Relaxed structures: CuIn4

Films of CuIn4 with (110) faces were cut to different thicknesses. Each has the bulk's composition, and bare surfaces. The in-plane lattice was held at the bulk's, and all atoms relaxed.

CuIn4 (Ccce), relaxed in PBEsol (GPAW):
{"group": "Ccce", "origin": 2, "cell": {"a": 6.125, "b": 11.893, "c": 6.154}, "sites": [["Cu", "4b", 0, 0.25, 0.75], ["In", "16i", 0.1878, 0.121, 0.0616]]}

The (110) surface of CuIn4 (Ccce), 5.4 Å film, relaxed in PBEsol (GPAW):
10
Lattice="6.6883 0 0 0 6.1544 0 0 0 17.7181" pbc="T T F"
In 1.366 1.569 7.255
In 2.482 4.553 7.311
In 5.061 2.594 7.359
In 5.983 5.508 7.727
Cu 3.673 0.491 8.376
Cu 2.864 2.586 9.343
In 0.554 3.724 9.991
In 1.476 0.483 10.359
In 4.055 4.679 10.407
In 5.171 1.508 10.463

The (110) surface of CuIn4 (Ccce), 8.2 Å film, relaxed in PBEsol (GPAW):
15
Lattice="6.6883 0 0 0 6.1544 0 0 0 20.4408" pbc="T T F"
In 6.2 4.921 6.986
In 6.006 1.98 7.483
In 2.384 1.978 7.61
Cu 4.202 0.153 7.791
In 2.056 4.94 8.25
In 4.685 4.235 9.511
In 0.749 1.067 10.133
Cu 2.568 2.968 10.22
In 4.386 1.067 10.308
In 0.45 4.235 10.93
In 3.079 4.94 12.191
Cu 0.933 0.153 12.65
In 2.751 1.978 12.831
In 5.817 1.98 12.958
In 5.624 4.921 13.455

The (110) surface of CuIn4 (Ccce), 10.9 Å film, relaxed in PBEsol (GPAW):
20
Lattice="6.6883 0 0 0 6.1544 0 0 0 23.1634" pbc="T T F"
In 6.224 4.902 6.682
In 6.053 1.937 7.358
Cu 4.204 0.104 7.688
In 2.353 1.942 7.742
In 1.944 4.978 8.397
In 4.794 4.182 9.277
In 4.482 1.124 10.197
Cu 2.59 3.057 10.278
In 0.821 1.069 10.365
In 0.348 4.231 11.192
In 3.385 5.001 11.971
In 2.912 2.008 12.798
Cu 1.143 0.02 12.885
In 5.94 1.953 12.966
In 5.628 5.05 13.886
In 1.789 4.253 14.766
In 1.38 1.135 15.421
Cu 6.218 2.973 15.476
In 4.368 1.14 15.806
In 4.198 4.33 16.482
